Relaxed structures: Pt2CuGa

Films of Pt2CuGa with (100) faces were cut to different thicknesses. Each has the bulk's composition, and bare surfaces. Indices refer to the conventional cell of the ordered crystal (I4/mmm). On the tetragonal axes of the simpler crystal in which Cu and Ga aren't told apart, (100) is of the type {110}. The in-plane lattice was held at the bulk's, and all atoms relaxed.

The (100) surface of Pt2CuGa (I4/mmm), 4.0 Å film, relaxed in r2SCAN:
8
Lattice="3.9983 0 0 0 6.9706 0 0 0 14.9858" pbc="T T F"
Cu 1.999 3.485 6.366
Ga 1.999 0 6.505
Pt 0 1.573 6.563
Pt 0 5.398 6.563
Pt 1.999 1.913 8.423
Pt 1.999 5.058 8.423
Ga 0 3.485 8.481
Cu 0 0 8.62

The (100) surface of Pt2CuGa (I4/mmm), 4.0 Å film, relaxed in PBEsol:
8
Lattice="3.9715 0 0 0 6.9774 0 0 0 14.9858" pbc="T T F"
Cu 1.986 3.489 6.39
Ga 1.986 0 6.504
Pt 0 1.605 6.569
Pt 0 5.373 6.569
Pt 1.986 1.884 8.416
Pt 1.986 5.093 8.416
Ga 0 3.489 8.482
Cu 0 0 8.596

The (100) surface of Pt2CuGa (I4/mmm), 4.0 Å film, relaxed in r2SCAN+SOC:
8
Lattice="3.9892 0 0 0 6.9933 0 0 0 14.9858" pbc="T T F"
Cu 1.995 3.497 6.363
Ga 1.995 0 6.491
Pt 0 1.571 6.573
Pt 0 5.423 6.573
Pt 1.995 1.926 8.412
Pt 1.995 5.067 8.412
Ga 0 3.497 8.495
Cu 0 0 8.623

The (100) surface of Pt2CuGa (I4/mmm), 6.0 Å film, relaxed in r2SCAN:
12
Lattice="3.9983 0 0 0 6.9706 0 0 0 16.9715" pbc="T T F"
Cu 1.999 3.485 6.435
Ga 1.999 0 6.452
Pt 0 1.671 6.563
Pt 0 5.3 6.563
Cu 0 0 8.486
Pt 1.999 1.796 8.486
Ga 0 3.485 8.486
Pt 1.999 5.175 8.486
Pt 0 1.671 10.409
Pt 0 5.3 10.409
Ga 1.999 0 10.52
Cu 1.999 3.485 10.537

The (100) surface of Pt2CuGa (I4/mmm), 6.0 Å film, relaxed in PBEsol:
12
Lattice="3.9715 0 0 0 6.9774 0 0 0 16.9715" pbc="T T F"
Ga 1.986 0 6.46
Cu 1.986 3.489 6.457
Pt 0 1.685 6.576
Pt 0 5.292 6.576
Cu 0 0 8.486
Pt 1.986 1.783 8.486
Ga 0 3.489 8.486
Pt 1.986 5.194 8.486
Pt 0 1.685 10.396
Pt 0 5.292 10.396
Ga 1.986 0 10.512
Cu 1.986 3.489 10.515

The (100) surface of Pt2CuGa (I4/mmm), 6.0 Å film, relaxed in r2SCAN+SOC:
12
Lattice="3.9892 0 0 0 6.9933 0 0 0 16.9715" pbc="T T F"
Ga 1.995 0 6.443
Cu 1.995 3.497 6.446
Pt 0 1.675 6.569
Pt 0 5.318 6.569
Cu 0 0 8.486
Pt 1.995 1.793 8.486
Ga 0 3.497 8.486
Pt 1.995 5.2 8.486
Pt 0 1.675 10.403
Pt 0 5.318 10.403
Ga 1.995 0 10.528
Cu 1.995 3.497 10.526

The (100) surface of Pt2CuGa (I4/mmm), 7.9 Å film, relaxed in r2SCAN:
16
Lattice="3.9983 0 0 0 6.9706 0 0 0 18.9573" pbc="T T F"
Ga 1.999 0 6.366
Cu 1.999 3.485 6.497
Pt 0 1.627 6.555
Pt 0 5.344 6.555
Ga 0 3.485 8.386
Cu 0 0 8.544
Pt 1.999 1.717 8.496
Pt 1.999 5.253 8.496
Cu 1.999 3.485 10.413
Pt 0 1.768 10.461
Pt 0 5.202 10.461
Ga 1.999 0 10.572
Pt 1.999 1.858 12.403
Pt 1.999 5.112 12.403
Cu 0 0 12.46
Ga 0 3.485 12.592

The (100) surface of Pt2CuGa (I4/mmm), 7.9 Å film, relaxed in PBEsol:
16
Lattice="3.9715 0 0 0 6.9774 0 0 0 18.9573" pbc="T T F"
Ga 1.986 0 6.381
Cu 1.986 3.489 6.523
Pt 0 1.64 6.574
Pt 0 5.337 6.574
Ga 0 3.489 8.4
Cu 0 0 8.547
Pt 1.986 1.711 8.503
Pt 1.986 5.266 8.503
Cu 1.986 3.489 10.41
Pt 0 1.778 10.454
Pt 0 5.2 10.454
Ga 1.986 0 10.557
Cu 0 0 12.434
Pt 1.986 1.848 12.383
Pt 1.986 5.129 12.383
Ga 0 3.489 12.576

The (100) surface of Pt2CuGa (I4/mmm), 7.9 Å film, relaxed in r2SCAN+SOC:
16
Lattice="3.9892 0 0 0 6.9933 0 0 0 18.9573" pbc="T T F"
Ga 1.995 0 6.348
Cu 1.995 3.497 6.515
Pt 0 1.616 6.562
Pt 0 5.377 6.562
Ga 0 3.497 8.373
Pt 1.995 1.716 8.497
Pt 1.995 5.278 8.497
Cu 0 0 8.559
Cu 1.995 3.497 10.398
Pt 0 1.781 10.46
Pt 0 5.212 10.46
Ga 1.995 0 10.585
Cu 0 0 12.443
Pt 1.995 1.88 12.395
Pt 1.995 5.113 12.395
Ga 0 3.497 12.609

The (100) surface of Pt2CuGa (I4/mmm), 9.9 Å film, relaxed in r2SCAN:
20
Lattice="3.9983 0 0 0 6.9706 0 0 0 20.943" pbc="T T F"
Ga 1.999 0 6.327
Cu 1.999 3.485 6.481
Pt 0 1.572 6.56
Pt 0 5.399 6.56
Ga 0 3.485 8.321
Pt 1.999 1.751 8.49
Pt 1.999 5.22 8.49
Cu 0 0 8.606
Ga 1.999 0 10.472
Pt 0 1.835 10.472
Cu 1.999 3.485 10.472
Pt 0 5.135 10.472
Cu 0 0 12.337
Pt 1.999 1.751 12.453
Pt 1.999 5.22 12.453
Ga 0 3.485 12.622
Pt 0 1.572 14.383
Pt 0 5.399 14.383
Cu 1.999 3.485 14.462
Ga 1.999 0 14.616

The (100) surface of Pt2CuGa (I4/mmm), 9.9 Å film, relaxed in PBEsol:
20
Lattice="3.9715 0 0 0 6.9774 0 0 0 20.943" pbc="T T F"
Ga 1.986 0 6.364
Cu 1.986 3.489 6.509
Pt 0 1.596 6.585
Pt 0 5.381 6.585
Ga 0 3.489 8.355
Pt 1.986 1.743 8.503
Pt 1.986 5.234 8.503
Cu 0 0 8.603
Ga 1.986 0 10.472
Pt 0 1.831 10.472
Cu 1.986 3.489 10.472
Pt 0 5.147 10.472
Cu 0 0 12.34
Pt 1.986 1.743 12.44
Pt 1.986 5.234 12.44
Ga 0 3.489 12.588
Pt 0 1.596 14.358
Cu 1.986 3.489 14.434
Pt 0 5.381 14.358
Ga 1.986 0 14.579

The (100) surface of Pt2CuGa (I4/mmm), 9.9 Å film, relaxed in r2SCAN+SOC:
20
Lattice="3.9892 0 0 0 6.9933 0 0 0 20.943" pbc="T T F"
Ga 1.995 0 6.316
Cu 1.995 3.497 6.498
Pt 0 1.561 6.571
Pt 0 5.432 6.571
Ga 0 3.497 8.313
Pt 1.995 1.755 8.494
Pt 1.995 5.238 8.494
Cu 0 0 8.624
Ga 1.995 0 10.472
Pt 0 1.851 10.472
Cu 1.995 3.497 10.472
Pt 0 5.142 10.472
Cu 0 0 12.319
Pt 1.995 1.755 12.449
Pt 1.995 5.238 12.449
Ga 0 3.497 12.63
Pt 0 1.561 14.372
Cu 1.995 3.497 14.445
Pt 0 5.432 14.372
Ga 1.995 0 14.627
